Relaxed structures: LaLuO3

Biaxial strain was applied to LaLuO3 in the (0001) plane. Positive strain is tensile. Indices refer to the conventional cell of the ordered crystal (P3m1). The atoms and the rest of the lattice relaxed, so that the only stress is the imposed one.

LaLuO3 (P3m1), -1.2% biaxial strain in the (0001) plane, relaxed in PBE (VASP):
{"group": "P3m1", "cell": {"a": 3.719, "c": 6.074}, "sites": [["La", "1b", "1/3", "2/3", 0.775], ["Lu", "1a", 0, 0, 0.2689], ["O", "1a", 0, 0, 0.6248], ["O", "1b", "1/3", "2/3", 0.3285], ["O", "1c", "2/3", "1/3", 0.0027]]}

LaLuO3 (P3m1), +1.2% biaxial strain in the (0001) plane, relaxed in PBE (VASP):
{"group": "P3m1", "cell": {"a": 3.809, "c": 5.917}, "sites": [["La", "1b", "1/3", "2/3", 0.7759], ["Lu", "1a", 0, 0, 0.2696], ["O", "1a", 0, 0, 0.6289], ["O", "1b", "1/3", "2/3", 0.3253], ["O", "1c", "2/3", "1/3", 0.0003]]}

LaLuO3 (P3m1), +2.4% biaxial strain in the (0001) plane, relaxed in PBE (VASP) (doubtful):
{"group": "P3m1", "cell": {"a": 3.854, "c": 5.837}, "sites": [["La", "1b", "1/3", "2/3", 0.7762], ["Lu", "1a", 0, 0, 0.2692], ["O", "1a", 0, 0, 0.631], ["O", "1b", "1/3", "2/3", 0.3239], ["O", "1c", "2/3", "1/3", 0.9996]]}

LaLuO3 (P3m1), +2.4% biaxial strain in the (0001) plane, other dimensions held, relaxed in PBE (VASP):
{"group": "P3m1", "cell": {"a": 3.854, "c": 5.996}, "sites": [["La", "1b", "1/3", "2/3", 0.7773], ["Lu", "1a", 0, 0, 0.2744], ["O", "1a", 0, 0, 0.6287], ["O", "1b", "1/3", "2/3", 0.3243], ["O", "1c", "2/3", "1/3", 0.9953]]}
